Monoclinic Cd5ZnS5Te from first principles

The starting structure is that of CdS (P6_3mc), with 1/6 of the Cd replaced by Zn and 1/6 of the S replaced by Te in one ordered arrangement.

How was it computed?
Our DFT code relaxed the cell in r2SCAN, with our DFT code's soft PAW datasets, plane waves to 500 eV, Gaussian smearing of 0.02 eV. A copy was also relaxed with PBEsol (our DFT code) and the machine-learned potential MACE-MPA-0.

Computing times, on virtual CPUs of a shared AMD EPYC server
Method | k-points | One run
r2SCAN (our DFT code) | 6×6×3 | 2.9 min on 1 CPU
r2SCAN (VASP) | 6×6×3 | not given
PBEsol (our DFT code) | 6×6×3 | 1.9 min on 1 CPU
MS1 (VASP) | 6×6×3 | not given
TPSS (VASP) | 6×6×3 | not given
HSE06 (our DFT code) | 3×3×2 | 96 s on 2 CPUs
HSE06 (VASP) | 3×3×2 | not given
MACE-MPA-0 | n/a | under 1 s on 1 CPU
One run is the wall time to compute the 12-atom cell from scratch, at fixed geometry with those k-points, plus any analysis of its bands, orbitals and charges, which differs between methods. Semilocal runs correct the energies, forces and stresses of HSE06 (our DFT code) and HSE06 (VASP) for a coarse k-mesh, and a single run's time leaves them out.

The formation energy's elemental references include the S8 molecule.

Where are the atoms?
The crystal is monoclinic, Cm (No. 8), with a = 15.465 Å, b = 4.172 Å, c = 9.945 Å, β = 105.4°. Its sites are S 2a (0.7398, 0, 0.591), 2a (0.0703, 0, 0.254), 2a (0.3402, 0, 0.301), 2a (0.3934, 0, 0.948), 2a (0.6959, 0, 0.002); Zn 2a (0.2774, 0, 0.061); Cd 2a (0.6298, 0, 0.739), 2a (0.8793, 0, 0.796), 2a (0.9379, 0, 0.361), 2a (0.2215, 0, 0.439), 2a (0.5576, 0, 0.102); Te 2a (0.0110, 0, 0.652). Zn has 4 S at 2.32 to 2.43 Å.

What does the calculation predict?
Property | r2SCAN | PBEsol | MACE-MPA-0
Formation energy (eV/atom) | −0.779 | −0.600 | −0.618
Bulk modulus (GPa) | n/a | 58 | 47
Shear modulus (GPa) | n/a | 18 | 14

What is known of its stability?
At 0 K, PBEsol finds no imaginary vibration at the zone centre.